Computed properties of Co2NiCdN (P4/mmm)

Co2NiCdN was built from Fe2NiZnN (P4/mmm) by replacing Fe by Co, then replacing Zn by Cd.

We optimised the atoms and lattice with plane-wave r2SCAN in our DFT code, keeping the symmetry. We then ran SCAN (VASP) on the result. For comparison we relaxed it with PBEsol (our DFT code) and the machine-learned potential PET-OMat-S.

Computing times, on virtual CPUs of a shared AMD EPYC server
Method | k-points | One run
r2SCAN (our DFT code) | 10×10×9 | 72 s on 1 CPU
r2SCAN (VASP) | 10×10×9 | not given
PBEsol (our DFT code) | 10×10×9 | 45 s on 1 CPU
r2SCAN+SOC (VASP) | 10×10×9 | not given
SCAN (VASP) | 10×10×9 | not given
r2SCAN-L (VASP) | 10×10×9 | not given
PET-OMat-S | n/a | under 1 s on 1 CPU
PBEsol+DMFT (w2dynamics) | 16×16×16 | not given
One run is the wall time to compute the 5-atom cell from scratch, at fixed geometry with those k-points, plus any analysis of its bands, orbitals and charges, which differs between methods. DMFT's k-points and times are for primitive cells, which can have fewer atoms, and one run covers its bands and all the iterations of its loop.

r2SCAN tends to overstate a metal's moments. The density of states is a broadened average over interpolated bands, and can be 20% or more from the value at the Fermi level itself. The spins were started parallel, and another order may lie lower.

data_Co2NiCdN
_symmetry_space_group_name_H-M 'P4/mmm'
_symmetry_Int_Tables_number 123
_cell_length_a 3.815
_cell_length_b 3.815
_cell_length_c 3.862
_cell_angle_alpha 90
_cell_angle_beta 90
_cell_angle_gamma 90
loop_
_atom_site_label
_atom_site_fract_x
_atom_site_fract_y
_atom_site_fract_z
N1 0 0 0.5
Co1 0 0.5 0.5
Ni1 0 0 0
Cd1 0.5 0.5 0

Property | r2SCAN | PBEsol | PET-OMat-S | SCAN
Formation energy (eV/atom) | 0.005 | −0.074 | −0.022 | n/a
Spin moment per atom (μB) | 0.63 | 0.38 | n/a | 0.59
Volume per atom (Å³) | 11.24 | 10.86 | 11.47 | n/a
Bulk modulus (GPa) | n/a | 206 | 176 | n/a
Density of states at E_F (states/eV per atom) | 0.43 | 1.01 | n/a | 0.25
Shear modulus (GPa) | n/a | 88 | 79 | n/a
Debye temperature from elasticity (K) | n/a | 463 | 442 | n/a

It has no band gap in r2SCAN, and the states at the Fermi level are mainly Co d. The hybrid HISS in our DFT code has no result, as its electronic state failed the program's own checks. The hybrid HSE06 in our DFT code has no result, as its electronic state failed the program's own checks. Dynamical mean-field theory (PBEsol+DMFT in w2dynamics; U = 8.1 eV and J = 0.88 eV on Co d; U = 8.9 eV and J = 0.93 eV on Ni d; a static U of 6 eV on N p) describes the paramagnet at 600 K. Such results depend on U and J, and some true Mott insulators stay metals. The paramagnet is a metal whose quasiparticles are damped, so its mass enhancement is rough. It has a mass enhancement of 3.1 and unscreened d moments of up to 0.9 μB.

At 0 K, r2SCAN finds no imaginary vibration at the zone centre.